Relaxed structures from a DFT study of interstitial Cl in MgF2 (P42/mnm)

They can include metastable forms and reference structures, such as a clean host or a free molecule. Learned potentials proposed many of the starting structures, and made any amorphous part.

A periodic cell (ClF52Mg26, charge -1), relaxed in r2SCAN:
79
Lattice="9.2388 0 -3.0447 0 4.6194 -9.1341 4.6194 9.2388 0" pbc="T T T"
F 8.256 9.958 -10.787
F 8.358 5.529 -10.664
Mg 6.969 6.948 -10.669
F 10.223 13.003 -10.704
F 10.203 8.376 -10.579
Mg 11.603 11.585 -10.647
F 8.297 11.94 -9.308
F 6.083 5.986 -9.19
F 3.219 7.845 -9.155
F 6.026 10.639 -9.155
Mg 4.657 4.592 -9.14
Mg 9.195 4.589 -9.13
F 10.618 6.024 -9.106
F 7.83 7.844 -9.116
Mg 4.622 9.242 -9.135
Mg 9.19 9.314 -9.145
F 10.667 10.627 -9.137
F 7.675 3.31 -9.032
Cl 2.321 4.622 -8.407
F 5.475 3.705 -7.562
F 8.324 5.556 -7.629
Mg 6.873 6.903 -7.604
Mg 2.337 6.95 -7.606
Mg 11.52 6.963 -7.621
F 5.55 8.363 -7.609
F 10.128 8.368 -7.617
F 3.703 10.129 -7.613
F 8.268 10.099 -7.554
F 12.958 10.172 -7.605
Mg 6.905 11.541 -7.609
Mg 11.499 11.535 -7.588
F 4.198 5.991 -7.431
F 5.042 12.506 -7.446
F 7.829 3.224 -6.082
Mg 4.644 4.671 -6.059
Mg 9.203 4.668 -6.118
F 10.599 6.076 -6.124
F 7.836 7.824 -6.085
Mg 4.619 9.245 -6.084
Mg 9.214 9.222 -6.085
F 10.606 10.635 -6.08
F 3.231 3.222 -6.047
F 6.192 5.921 -5.993
F 3.174 7.915 -6.043
F 6.069 10.575 -6.042
F 10.27 3.875 -4.709
Mg 2.309 2.309 -4.561
Mg 6.925 2.297 -4.577
F 0.891 3.704 -4.566
F 5.52 3.698 -4.553
Mg 11.521 6.91 -4.576
F 5.53 8.299 -4.576
F 10.128 8.318 -4.577
F 8.334 10.145 -4.553
F 12.883 10.084 -4.625
F 8.386 5.534 -4.528
F 3.703 5.553 -4.548
Mg 6.983 6.926 -4.538
F 6.035 1.41 -3.053
F 3.241 3.217 -3.066
F 7.84 3.197 -3.094
Mg 9.335 4.504 -3.073
F 6.016 6.019 -3.057
F 3.205 7.832 -3.055
F 12.412 7.866 -3.111
Mg 4.62 9.213 -3.061
Mg 13.847 9.248 -3.067
F 1.399 1.389 -3.049
Mg 4.624 4.623 -3.044
F 10.659 6.01 -3.016
F 7.861 7.848 -3.032
Mg 9.263 9.252 -3.047
F 3.748 0.957 -1.563
F 5.522 8.278 -1.573
Mg 2.292 2.346 -1.546
F 5.535 3.711 -1.522
F 3.704 5.525 -1.528
Mg 6.986 6.862 -1.541
F 0.96 1.917 -0.183

A periodic cell (ClF52Mg26, charge +1), relaxed in r2SCAN:
79
Lattice="9.2388 0 -3.0447 0 4.6194 -9.1341 4.6194 9.2388 0" pbc="T T T"
F 8.361 10.002 -10.663
F 10.211 12.976 -10.683
F 10.265 8.408 -10.582
Mg 11.541 11.474 -10.617
F 8.261 5.625 -10.47
Mg 6.914 7.074 -10.542
F 7.945 12.373 -9.184
F 12.423 12.495 -9.152
Mg 4.669 4.622 -9.137
Mg 9.292 4.62 -9.091
F 5.996 6.083 -9.114
F 10.678 6.075 -9.102
F 3.254 7.839 -9.143
F 7.851 7.892 -9.061
Mg 9.281 9.236 -9.075
Mg 4.64 9.264 -9.124
F 6.059 10.624 -9.139
F 10.609 10.672 -9.107
F 1.239 6.371 -8.831
F 3.68 5.539 -7.653
F 12.954 10.207 -7.674
F 5.544 3.773 -7.606
F 8.349 5.554 -7.596
Mg 6.951 6.936 -7.569
Mg 11.546 6.948 -7.57
F 5.534 8.322 -7.615
F 10.181 8.357 -7.556
F 3.714 10.118 -7.6
F 8.334 10.146 -7.602
Mg 6.953 11.555 -7.595
Mg 11.541 11.6 -7.634
Mg 2.46 7.061 -7.471
F 0.927 3.586 -7.361
F 3.283 3.221 -6.087
F 7.822 3.285 -6.125
Mg 9.239 4.632 -6.09
Mg 4.601 4.662 -6.101
F 6.021 6.035 -6.072
F 10.632 6.009 -6.083
Mg 4.693 9.266 -6.092
Mg 9.235 9.276 -6.073
F 6.119 10.572 -6.064
F 10.564 10.735 -6.124
F 7.87 7.843 -6.043
F 3.305 7.885 -5.973
F 12.727 10.193 -4.821
Mg 6.851 2.458 -4.669
Mg 2.338 2.335 -4.602
F 10.175 3.682 -4.583
F 3.711 5.575 -4.571
Mg 6.952 6.915 -4.556
Mg 11.502 6.862 -4.578
F 5.564 8.335 -4.553
F 0.931 3.712 -4.52
F 5.5 3.77 -4.546
F 8.345 5.487 -4.53
F 10.197 8.359 -4.546
F 8.39 10.181 -4.509
Mg 4.574 9.284 -3.162
F 1.423 1.419 -3.084
F 7.887 3.11 -3.056
F 3.258 3.266 -3.098
Mg 4.598 4.694 -3.057
F 6.083 5.96 -3.054
Mg 8.021 0.326 -3.043
F 6.235 1.274 -3.026
Mg 9.297 4.547 -3.036
F 10.62 5.991 -3.034
F 12.399 7.745 -3.049
F 3.224 7.835 -3.008
F 7.883 7.792 -3.009
Mg 9.224 9.206 -3.038
F 5.525 8.034 -1.751
Mg 2.413 2.41 -1.607
F 5.514 3.745 -1.554
F 3.779 0.968 -1.539
F 3.697 5.524 -1.51
Mg 7.059 6.752 -1.527
Cl 1.167 0.193 -0.591

A periodic cell (ClF52Mg26, charge +3), relaxed in r2SCAN:
79
Lattice="9.2388 0 -3.0447 0 4.6194 -9.1341 4.6194 9.2388 0" pbc="T T T"
Cl 10.475 6.377 -10.674
Mg 6.81 6.925 -10.684
F 10.356 8.076 -10.653
F 8.301 10.02 -10.67
Mg 11.433 11.422 -10.686
F 10.195 12.948 -10.717
F 8.034 5.298 -10.633
Mg 4.661 4.465 -9.205
F 7.951 7.717 -9.225
Mg 4.597 9.431 -9.227
F 10.549 10.57 -9.154
F 12.447 12.218 -9.18
F 7.922 12.329 -9.168
Mg 8.994 4.436 -9.078
F 3.41 7.772 -9.149
Mg 9.135 9.282 -9.05
F 5.942 10.809 -9.102
F 5.795 6.197 -8.997
F 10.422 6.132 -8.914
F 5.624 3.698 -7.66
F 5.583 8.436 -7.652
F 1.054 4.238 -7.647
F 3.689 5.247 -7.649
F 8.205 5.412 -7.628
Mg 4.311 6.989 -7.629
Mg 7.116 6.975 -7.629
F 10.196 8.375 -7.635
F 3.618 10.04 -7.638
F 8.213 10.043 -7.56
F 12.877 10.082 -7.563
Mg 11.513 11.459 -7.589
Mg 7.014 11.56 -7.623
F 5.78 6.212 -6.304
F 10.597 6.054 -6.184
F 5.903 10.845 -6.177
F 3.278 3.149 -6.101
F 7.882 3.147 -6.112
Mg 4.691 4.467 -6.083
Mg 9.25 4.586 -6.131
F 3.402 7.783 -6.123
F 7.881 7.8 -6.093
F 10.539 10.688 -6.077
Mg 9.255 9.221 -6.049
Mg 4.608 9.427 -6.05
F 3.71 5.523 -4.671
F 8.173 5.502 -4.712
Mg 2.307 2.313 -4.59
Mg 6.913 2.304 -4.586
F 0.91 3.737 -4.635
F 5.656 3.802 -4.556
F 10.19 3.784 -4.575
Mg 11.453 6.862 -4.604
Mg 6.882 6.997 -4.593
F 5.577 8.456 -4.61
F 8.24 10.089 -4.583
F 12.833 10.09 -4.597
Mg 2.452 7.043 -4.509
F 10.166 8.332 -4.549
Mg 9.045 4.695 -3.211
F 5.924 1.458 -3.066
F 3.301 3.234 -3.143
Mg 4.63 4.674 -3.104
F 10.52 5.939 -3.06
F 5.972 6.105 -3.073
F 7.862 7.79 -3.051
Mg 13.561 9.101 -3.145
Mg 9.197 9.242 -3.069
F 1.392 1.485 -3.028
F 7.928 3.105 -3.01
F 12.442 7.608 -3.041
F 3.298 7.817 -2.972
Mg 4.663 9.273 -3.026
Mg 2.442 2.438 -1.619
F 3.614 5.48 -1.607
Mg 6.915 6.946 -1.552
F 3.684 0.881 -1.485
F 5.583 3.834 -1.524
F 5.549 8.401 -1.465
F 1.167 1.553 -0.249

A periodic cell (ClF52Mg26, atomic moments summing to 0.9 μB), relaxed in r2SCAN:
79
Lattice="9.2388 0 -3.0447 0 4.6194 -9.1341 4.6194 9.2388 0" pbc="T T T"
Mg 9.031 4.817 -11.987
F 8.375 10.07 -10.652
Mg 6.878 7.003 -10.607
F 10.232 8.455 -10.563
Mg 11.543 11.563 -10.627
F 10.184 12.995 -10.65
F 8.223 5.593 -10.474
Mg 4.689 4.61 -9.094
Mg 9.235 4.653 -9.056
F 6.004 6.074 -9.075
F 10.631 6.059 -9.117
F 3.229 7.872 -9.111
F 7.82 7.898 -9.106
Mg 4.601 9.281 -9.12
Mg 9.239 9.287 -9.073
F 6.033 10.663 -9.124
F 10.624 10.699 -9.087
F 12.456 12.492 -9.107
F 1.169 6.383 -8.966
F 8.143 12.233 -9.024
F 12.934 10.194 -7.653
F 3.652 5.52 -7.638
F 8.32 5.563 -7.561
Mg 2.333 7.021 -7.551
Mg 6.935 6.976 -7.583
Mg 11.508 6.953 -7.603
F 10.102 8.334 -7.601
F 5.529 8.371 -7.606
F 3.707 10.181 -7.599
Mg 6.94 11.588 -7.598
Mg 11.549 11.59 -7.583
F 0.872 3.778 -7.549
F 5.595 3.791 -7.54
F 8.29 10.124 -7.531
F 7.866 3.225 -6.055
F 3.212 3.265 -6.077
Mg 9.249 4.647 -6.067
Mg 4.602 4.666 -6.073
F 10.641 6.04 -6.075
F 5.994 6.063 -6.08
F 7.848 7.849 -6.057
F 12.248 7.992 -6.144
Mg 9.244 9.248 -6.051
Mg 4.64 9.275 -6.089
F 6.009 10.69 -6.089
F 10.642 10.653 -6.075
F 3.258 7.857 -6.043
Mg 2.306 2.345 -4.572
Mg 6.919 2.34 -4.554
F 5.481 3.678 -4.585
F 10.185 3.769 -4.573
F 8.379 5.54 -4.559
Mg 6.948 6.92 -4.569
Mg 11.554 6.973 -4.565
F 5.555 8.368 -4.579
F 12.922 10.131 -4.551
F 0.927 3.765 -4.543
F 3.715 5.583 -4.536
F 10.143 8.357 -4.525
F 8.313 10.162 -4.524
F 1.309 1.514 -3.098
Mg 4.611 4.617 -3.052
F 6.203 5.763 -3.149
Mg 4.531 9.267 -3.106
F 6.046 1.423 -3.022
F 3.219 3.234 -3.043
F 7.866 3.205 -3.019
Mg 9.297 4.601 -3.029
F 10.658 6.054 -3.031
F 7.893 7.774 -3.04
F 12.461 7.891 -3.013
Mg 9.25 9.259 -3.021
F 5.104 7.583 -2.1
Mg 6.98 6.711 -1.582
F 3.846 1.055 -1.485
Mg 2.299 2.38 -1.511
F 5.507 3.755 -1.498
F 3.675 5.524 -1.529
Cl 6.298 8.955 -1.09

A periodic cell (ClF52Mg26, charge +2, atomic moments summing to 0.9 μB), relaxed in r2SCAN:
79
Lattice="9.2388 0 -3.0447 0 4.6194 -9.1341 4.6194 9.2388 0" pbc="T T T"
Mg 6.838 6.928 -10.683
F 10.175 8.535 -10.69
F 8.225 10.103 -10.688
Mg 11.449 11.435 -10.686
F 10.198 12.957 -10.721
F 8.059 5.321 -10.619
Mg 4.66 4.45 -9.202
F 7.906 7.744 -9.209
F 3.42 7.786 -9.17
Mg 4.595 9.414 -9.233
F 12.448 12.248 -9.162
F 7.889 12.357 -9.168
Mg 9.07 4.428 -9.115
Mg 9.161 9.289 -9.129
F 5.957 10.746 -9.143
F 10.527 10.665 -9.123
F 5.786 6.18 -8.994
F 10.47 6.093 -8.911
F 5.636 3.716 -7.641
F 0.905 3.798 -7.635
F 3.7 5.23 -7.64
F 8.228 5.405 -7.639
Cl 1.315 6.399 -7.637
Mg 4.261 6.995 -7.629
Mg 7.105 6.957 -7.637
F 5.564 8.413 -7.643
F 10.191 8.389 -7.647
F 3.642 10.065 -7.632
F 8.219 10.066 -7.605
F 12.886 10.093 -7.555
Mg 11.526 11.481 -7.587
Mg 6.937 11.568 -7.633
F 5.784 6.19 -6.293
F 10.592 6.063 -6.177
F 3.268 3.133 -6.101
F 7.888 3.147 -6.092
Mg 4.675 4.453 -6.078
Mg 9.253 4.59 -6.113
F 3.41 7.793 -6.099
F 7.877 7.791 -6.099
Mg 9.236 9.245 -6.094
F 10.556 10.693 -6.073
F 5.951 10.751 -6.128
Mg 4.608 9.403 -6.037
F 3.704 5.511 -4.665
F 8.205 5.488 -4.661
Mg 2.309 2.298 -4.587
Mg 6.933 2.29 -4.57
F 0.918 3.712 -4.607
F 5.642 3.781 -4.558
F 10.214 3.784 -4.578
Mg 11.46 6.896 -4.612
Mg 6.897 6.977 -4.588
F 5.573 8.429 -4.593
F 10.158 8.358 -4.588
F 8.259 10.096 -4.589
F 12.857 10.068 -4.554
Mg 2.422 7.035 -4.529
F 5.93 1.451 -3.06
F 3.299 3.223 -3.137
Mg 4.628 4.666 -3.1
Mg 9.128 4.657 -3.124
F 10.511 6.031 -3.097
F 5.951 6.106 -3.089
F 12.431 7.644 -3.058
F 7.847 7.819 -3.061
Mg 13.644 9.084 -3.076
Mg 9.208 9.24 -3.078
F 1.401 1.463 -3.027
F 7.903 3.119 -3.027
F 3.283 7.823 -2.999
Mg 4.657 9.264 -3.015
Mg 2.435 2.423 -1.608
F 3.615 5.493 -1.61
Mg 6.904 6.95 -1.559
F 3.698 0.88 -1.493
F 5.565 3.81 -1.541
F 5.541 8.376 -1.481
F 1.24 1.503 -0.264

A periodic cell (ClF52Mg26, charge +3), relaxed in r2SCAN:
79
Lattice="9.2388 0 -3.0447 0 4.6194 -9.1341 4.6194 9.2388 0" pbc="T T T"
Mg 6.854 6.934 -10.654
F 10.006 8.331 -10.657
F 8.282 10.196 -10.706
F 8.336 5.586 -10.62
Mg 11.402 11.491 -10.645
F 10.042 12.927 -10.616
Mg 4.428 4.782 -9.28
Mg 9.026 9.257 -9.196
Mg 0.024 4.604 -9.08
Mg 9.321 4.783 -9.127
F 6.009 5.943 -9.112
F 1.411 6.035 -9.145
F 7.729 7.851 -9.14
F 3.146 7.985 -9.135
Mg 4.588 9.326 -9.065
F 10.64 10.478 -9.101
F 6.059 10.621 -9.094
F 7.72 12.578 -9.148
F 7.658 3.37 -8.793
F 5.194 3.636 -7.823
F 3.678 5.714 -7.683
Mg 2.235 7.076 -7.666
F 8.422 5.636 -7.571
Mg 6.874 6.944 -7.632
F 5.445 8.298 -7.613
F 10.058 8.29 -7.625
Mg 11.494 9.568 -7.638
F 8.358 10.209 -7.602
F 13.207 10.246 -7.606
Mg 6.923 11.603 -7.614
F 0.837 3.699 -7.52
F 3.724 10.264 -7.501
Cl 6.834 3.422 -7.175
F 12.342 8.11 -6.257
Mg 4.402 4.825 -6.162
F 5.955 5.993 -6.15
F 8.227 3.107 -6.114
F 3.216 3.328 -6.093
Mg 9.435 4.783 -6.063
F 1.534 6.062 -6.115
F 7.718 7.848 -6.101
Mg 4.789 9.29 -6.098
F 6.139 10.657 -6.08
F 10.797 6.09 -6.024
Mg 9.039 9.222 -6.032
F 10.732 10.31 -6.034
F 3.076 8.114 -5.923
F 5.929 3.521 -5.486
Mg 2.325 2.389 -4.56
F 0.979 3.849 -4.586
F 10.138 3.755 -4.563
F 8.302 5.517 -4.649
Mg 6.905 6.885 -4.577
F 5.509 8.256 -4.576
F 10.023 8.293 -4.564
F 13.052 10.098 -4.569
Mg 6.969 2.033 -4.507
F 3.805 5.549 -4.501
Mg 2.34 6.832 -4.55
Mg 11.528 7.069 -4.476
F 8.341 10.241 -4.547
F 7.7 3.225 -3.13
F 3.236 3.346 -3.067
Mg 9.154 4.627 -3.078
F 6.03 5.93 -3.076
F 10.587 6.016 -3.055
F 7.733 7.869 -3.055
F 5.973 1.359 -3.027
F 1.458 1.472 -3.044
Mg 4.827 9.244 -3.02
Mg 9.163 9.214 -3.05
F 12.359 7.933 -2.921
Mg 4.521 4.76 -2.84
F 3.672 1.032 -1.632
Mg 2.297 2.403 -1.525
F 5.446 3.725 -1.477
Mg 6.888 6.925 -1.521
F 5.454 8.236 -1.491
F 3.729 5.739 -1.413

A periodic cell (ClF52Mg26, charge +1), relaxed in r2SCAN:
79
Lattice="9.2388 0 -3.0447 0 4.6194 -9.1341 4.6194 9.2388 0" pbc="T T T"
F 10.236 12.875 -10.937
Mg 11.64 11.471 -10.775
F 8.332 5.516 -10.678
F 8.25 10.159 -10.684
Mg 6.927 6.891 -10.639
F 10.077 8.526 -10.601
Cl 3.692 5.549 -9.201
Mg 5.337 3.816 -9.125
Mg 9.219 4.653 -9.148
F 6.286 5.73 -9.114
F 10.574 6.097 -9.144
F 1.149 6.28 -9.124
F 7.784 7.859 -9.13
F 2.996 8.098 -9.123
Mg 4.609 9.256 -9.131
Mg 9.12 9.323 -9.116
F 5.998 10.661 -9.123
F 10.5 10.91 -9.125
F 8.077 12.186 -9.102
F 12.281 12.535 -9.137
F 5.476 8.241 -7.658
F 10.159 8.409 -7.673
F 0.947 3.757 -7.633
F 8.353 5.556 -7.604
Mg 6.932 6.895 -7.612
Mg 11.538 6.964 -7.622
Mg 2.116 7.138 -7.58
F 8.279 10.13 -7.556
F 12.973 10.109 -7.644
F 3.757 10.151 -7.561
Mg 6.921 11.546 -7.594
Mg 11.652 11.46 -7.491
F 3.591 5.601 -7.366
F 5.622 3.63 -7.312
F 3.206 3.244 -6.08
Mg 9.209 4.677 -6.113
F 5.986 6.022 -6.081
F 10.637 6.038 -6.128
F 7.811 7.842 -6.102
F 3.191 7.883 -6.101
Mg 4.673 9.185 -6.092
Mg 9.229 9.221 -6.12
F 6.007 10.635 -6.095
F 7.886 3.196 -6.039
F 10.668 10.588 -6.043
Mg 4.642 4.59 -5.942
F 10.159 8.289 -4.659
Mg 2.281 2.326 -4.576
F 0.847 3.704 -4.611
F 10.038 3.838 -4.583
F 8.273 5.572 -4.587
Mg 6.907 6.943 -4.562
Mg 11.566 6.919 -4.617
F 12.927 10.125 -4.582
F 8.318 10.161 -4.607
Mg 6.94 2.305 -4.526
F 5.526 3.684 -4.468
F 3.703 5.555 -4.536
F 5.548 8.339 -4.549
Mg 9.282 9.192 -3.204
Mg 9.228 0.041 -3.056
F 3.125 3.313 -3.058
Mg 9.153 4.69 -3.056
F 10.652 6.004 -3.097
F 3.249 7.845 -3.062
F 12.536 7.802 -3.099
F 6.024 1.366 -3.038
F 1.322 1.479 -3.048
F 7.816 3.227 -3.008
Mg 4.608 4.628 -3
F 5.993 6.042 -3.024
F 7.843 7.854 -3.043
Mg 4.638 9.236 -3.032
F 3.611 1.05 -1.888
Mg 2.118 2.515 -1.556
F 5.449 3.612 -1.473
F 3.735 5.556 -1.516
Mg 6.917 6.942 -1.515
F 5.634 8.428 -1.48

A periodic cell (ClF52Mg26, atomic moments summing to 0.9 μB), relaxed in r2SCAN:
79
Lattice="9.2388 0 -3.0447 0 4.6194 -9.1341 4.6194 9.2388 0" pbc="T T T"
F 8.349 5.523 -10.657
Mg 6.974 6.964 -10.675
F 8.278 10.053 -10.72
F 10.182 8.396 -10.599
Mg 11.52 11.533 -10.629
F 10.146 12.976 -10.648
Cl 2.361 4.539 -9.066
Mg 9.205 4.599 -9.117
Mg 4.787 4.736 -9.119
F 6.158 6.052 -9.129
F 1.126 6.401 -9.135
F 3.214 7.872 -9.134
F 7.846 7.872 -9.134
Mg 4.619 9.243 -9.127
Mg 9.206 9.281 -9.118
F 6.019 10.621 -9.126
F 10.625 10.637 -9.101
F 8.193 11.96 -9.139
F 12.344 12.514 -9.091
F 5.515 3.735 -7.58
F 8.372 5.576 -7.612
Mg 11.516 6.918 -7.621
Mg 2.349 7.021 -7.571
Mg 6.966 6.973 -7.581
F 5.535 8.345 -7.598
F 10.108 8.302 -7.621
F 3.705 10.15 -7.595
F 12.97 10.191 -7.604
Mg 6.885 11.466 -7.56
Mg 11.529 11.554 -7.59
F 3.989 5.831 -7.503
F 8.283 10.073 -7.533
F 5.237 12.667 -7.502
F 7.82 3.242 -6.08
F 3.171 3.275 -6.128
Mg 9.217 4.638 -6.093
Mg 4.645 4.661 -6.062
F 1.445 5.96 -6.145
F 6.128 5.988 -6.051
F 10.636 6.001 -6.111
F 12.36 7.871 -6.114
Mg 4.615 9.24 -6.071
Mg 9.262 9.22 -6.069
F 10.652 10.62 -6.088
F 3.179 7.909 -6.031
F 7.847 7.858 -6.048
F 6.051 10.574 -6.022
Mg 2.31 2.313 -4.56
Mg 6.941 2.306 -4.576
F 0.87 3.675 -4.557
F 5.502 3.674 -4.566
F 10.185 3.767 -4.622
F 3.726 5.564 -4.558
Mg 11.517 6.896 -4.581
F 5.51 8.299 -4.564
F 12.954 10.128 -4.585
F 8.368 10.188 -4.561
F 8.373 5.561 -4.545
Mg 6.962 6.946 -4.544
F 10.11 8.29 -4.549
F 6.115 1.366 -3.064
F 7.863 3.217 -3.079
F 3.188 3.286 -3.091
Mg 4.622 4.624 -3.051
Mg 9.274 4.582 -3.054
F 6.05 5.964 -3.091
Mg 4.591 9.212 -3.063
F 1.45 1.348 -2.997
F 10.636 5.995 -3.026
F 12.337 7.824 -3.048
F 7.801 7.897 -2.978
Mg 13.723 9.144 -3.049
Mg 9.267 9.267 -3.046
F 3.958 1.173 -1.605
Mg 2.35 2.385 -1.557
Mg 6.895 6.841 -1.553
F 5.286 8.082 -1.618
F 5.536 3.717 -1.527
F 3.71 5.525 -1.524

A periodic cell (ClF52Mg26, atomic moments summing to 0.9 μB), relaxed in r2SCAN:
79
Lattice="9.2388 0 -3.0447 0 4.6194 -9.1341 4.6194 9.2388 0" pbc="T T T"
F 8.259 5.495 -10.71
Mg 6.89 6.888 -10.691
F 10.15 8.296 -10.726
Mg 11.569 11.552 -10.674
F 8.338 10.166 -10.622
F 10.108 12.921 -10.618
F 7.97 7.596 -9.259
Mg 9.257 9.112 -9.199
Mg 4.61 9.236 -9.151
F 10.807 10.483 -9.219
F 5.922 10.727 -9.177
F 7.654 12.653 -9.195
Mg 4.592 4.672 -9.14
Mg 9.167 4.686 -9.116
F 1.418 6.003 -9.136
F 5.993 6.042 -9.139
F 10.616 6.047 -9.129
F 3.204 7.854 -9.147
F 12.428 12.479 -9.136
F 7.721 9.43 -7.883
F 0.771 3.782 -7.599
F 5.639 3.854 -7.591
F 8.302 5.544 -7.576
F 3.716 5.57 -7.613
Mg 2.308 6.93 -7.623
Mg 11.551 6.938 -7.607
Mg 6.954 6.972 -7.623
F 5.482 8.286 -7.633
F 10.13 8.319 -7.603
F 3.772 10.183 -7.633
F 13.031 10.17 -7.642
Mg 11.623 11.505 -7.617
Mg 6.688 11.688 -7.637
Cl 8.927 11.061 -7.401
F 7.818 3.238 -6.085
Mg 9.215 4.632 -6.077
Mg 4.587 4.712 -6.066
F 10.63 6.024 -6.092
F 6.007 6.066 -6.084
F 3.202 7.855 -6.093
Mg 4.636 9.228 -6.109
F 6.029 10.665 -6.103
F 2.974 3.533 -5.987
F 7.895 7.772 -6.016
Mg 9.328 9.117 -5.987
F 10.939 10.413 -5.98
F 8.42 0.987 -4.551
Mg 2.285 2.349 -4.565
Mg 6.965 2.322 -4.554
F 5.485 3.673 -4.614
F 10.127 3.708 -4.57
Mg 6.916 6.92 -4.551
Mg 11.566 6.901 -4.567
F 5.529 8.325 -4.571
F 8.349 10.16 -4.578
F 0.816 3.701 -4.548
F 8.315 5.524 -4.547
F 3.756 5.612 -4.516
F 10.143 8.256 -4.468
Mg 9.216 0.022 -3.074
F 1.423 1.394 -3.055
F 6.007 1.387 -3.075
F 12.45 7.841 -3.069
Mg 4.612 9.258 -3.053
F 3.202 3.244 -3.047
F 7.805 3.252 -3.039
Mg 4.63 4.603 -3.05
Mg 9.227 4.632 -3.048
F 6.039 5.987 -3.041
F 10.659 5.992 -3.043
F 3.187 7.874 -3.037
F 7.817 7.853 -3.037
Mg 9.22 9.239 -3.022
F 5.477 8.32 -1.559
F 3.729 0.964 -1.542
Mg 2.292 2.321 -1.528
F 5.538 3.709 -1.52
F 3.708 5.513 -1.544
Mg 6.905 6.948 -1.536

A periodic cell (ClF52Mg26, charge -1), relaxed in r2SCAN:
79
Lattice="9.2388 0 -3.0447 0 4.6194 -9.1341 4.6194 9.2388 0" pbc="T T T"
F 8.277 10.164 -10.675
Mg 11.521 11.623 -10.669
F 10.137 13.028 -10.66
F 8.223 5.459 -10.586
Mg 6.854 6.904 -10.614
F 10.115 8.345 -10.65
Mg 4.561 4.645 -9.153
F 10.613 6.043 -9.165
F 3.179 7.848 -9.161
Mg 4.563 9.279 -9.198
Mg 9.191 9.255 -9.165
F 5.979 10.671 -9.164
F 10.576 10.68 -9.172
F 7.786 12.493 -9.16
Mg 9.221 4.629 -9.11
F 1.341 6.023 -9.144
F 5.947 6.044 -9.098
F 7.79 7.853 -9.122
F 12.43 12.46 -9.135
F 5.461 3.708 -7.651
Mg 2.243 6.945 -7.651
F 5.474 8.375 -7.675
F 12.816 10.12 -7.674
F 3.703 10.253 -7.698
F 0.857 3.736 -7.632
F 8.316 5.546 -7.599
F 3.663 5.555 -7.631
Mg 6.892 6.973 -7.601
F 10.143 8.386 -7.642
F 8.293 10.188 -7.632
Mg 11.47 11.548 -7.642
Mg 6.883 11.584 -7.644
F 7.951 3.077 -6.256
F 10.836 5.855 -6.322
F 6.098 5.914 -6.16
F 7.902 7.826 -6.162
F 3.142 7.917 -6.197
Mg 4.501 9.356 -6.214
F 3.155 3.254 -6.122
Mg 4.59 4.633 -6.122
Mg 9.238 4.634 -6.075
Mg 9.229 9.294 -6.102
F 5.94 10.715 -6.144
F 10.597 10.728 -6.072
F 12.306 7.907 -6.04
F 9.21 6.183 -4.681
Mg 2.248 2.316 -4.584
F 5.329 3.645 -4.584
F 0.881 3.705 -4.599
F 10.129 3.718 -4.557
F 3.767 5.627 -4.649
Mg 7.281 6.569 -4.581
Mg 11.299 6.841 -4.601
Mg 2.346 7.007 -4.627
Cl 5.61 8.21 -4.553
F 10.176 8.485 -4.574
F 8.248 10.164 -4.585
F 8.227 1.015 -4.485
Mg 6.971 2.563 -4.536
F 7.634 4.619 -4.496
F 3.151 3.236 -3.057
Mg 9.182 4.625 -3.072
Mg 4.541 4.662 -3.077
F 12.358 7.865 -3.103
Mg 9.216 9.294 -3.072
Mg 9.127 0.026 -3.022
F 1.28 1.474 -3.032
F 5.948 1.497 -3.049
F 6.04 5.942 -2.989
F 7.936 7.77 -3.004
Mg 4.398 9.376 -2.951
F 10.719 5.914 -2.897
F 7.973 3.036 -2.826
F 3.635 5.558 -1.555
Mg 6.857 6.985 -1.555
F 3.645 0.922 -1.544
Mg 2.254 2.319 -1.537
F 5.463 3.713 -1.546
F 5.444 8.397 -1.5

A periodic cell (ClF52Mg26, charge +1), relaxed in r2SCAN:
79
Lattice="9.2388 0 -3.0447 0 4.6194 -9.1341 4.6194 9.2388 0" pbc="T T T"
Mg 9.234 4.662 -12.163
F 8.39 5.663 -10.679
Mg 6.897 6.928 -10.657
F 10.049 8.328 -10.665
F 8.274 10.185 -10.717
Mg 11.535 11.59 -10.639
F 10.046 12.928 -10.649
F 12.572 12.565 -9.424
Mg 4.482 4.727 -9.231
Mg 9.252 4.666 -9.18
F 1.414 6.061 -9.172
Mg 9.057 9.255 -9.219
F 10.612 10.506 -9.182
F 7.759 12.525 -9.191
F 6.012 5.958 -9.132
F 10.675 6.075 -9.143
F 3.199 7.901 -9.122
F 7.751 7.855 -9.12
Mg 4.598 9.286 -9.139
F 6.047 10.622 -9.121
F 5.183 3.609 -7.783
F 0.985 3.8 -7.647
F 3.693 5.63 -7.597
F 8.434 5.644 -7.597
Mg 6.88 6.886 -7.63
Mg 2.26 7.009 -7.635
F 5.487 8.285 -7.639
F 10.113 8.41 -7.621
Mg 11.391 9.899 -7.569
F 3.729 10.168 -7.604
F 8.347 10.188 -7.607
Mg 6.929 11.61 -7.635
Cl 6.819 3.384 -7.01
F 12.324 8.121 -6.237
F 3.201 3.26 -6.081
Mg 9.396 4.743 -6.095
F 5.963 5.992 -6.106
F 10.723 6.116 -6.078
F 7.718 7.826 -6.109
Mg 4.74 9.266 -6.14
F 6.108 10.64 -6.117
Mg 4.519 4.67 -6.05
F 3.091 8.078 -5.986
Mg 9.014 9.203 -6.003
F 8.243 3.112 -5.896
F 10.605 10.335 -5.889
Mg 2.289 2.364 -4.561
F 0.951 3.803 -4.591
F 8.328 5.546 -4.628
Mg 2.31 6.9 -4.584
Mg 6.892 6.887 -4.568
F 9.998 8.237 -4.557
F 5.514 8.286 -4.578
F 3.957 10.218 -4.579
F 12.963 10.156 -4.576
Mg 6.873 2.243 -4.496
F 5.463 3.671 -4.539
F 10.222 3.823 -4.549
F 3.73 5.605 -4.535
Mg 11.541 7.013 -4.532
F 8.269 10.179 -4.514
F 3.178 3.31 -3.054
F 7.78 3.257 -3.062
Mg 9.216 4.654 -3.074
F 6.009 5.995 -3.056
F 7.749 7.865 -3.06
F 12.416 7.923 -3.066
F 6.005 1.344 -3.005
F 1.43 1.455 -3.024
Mg 4.614 4.627 -3.018
F 10.64 6.042 -3.033
Mg 9.193 9.213 -3.038
Mg 4.755 9.264 -3.018
F 3.681 0.998 -1.589
Mg 2.31 2.393 -1.525
F 5.483 3.698 -1.506
F 3.733 5.635 -1.539
Mg 6.878 6.938 -1.537
F 5.472 8.296 -1.512
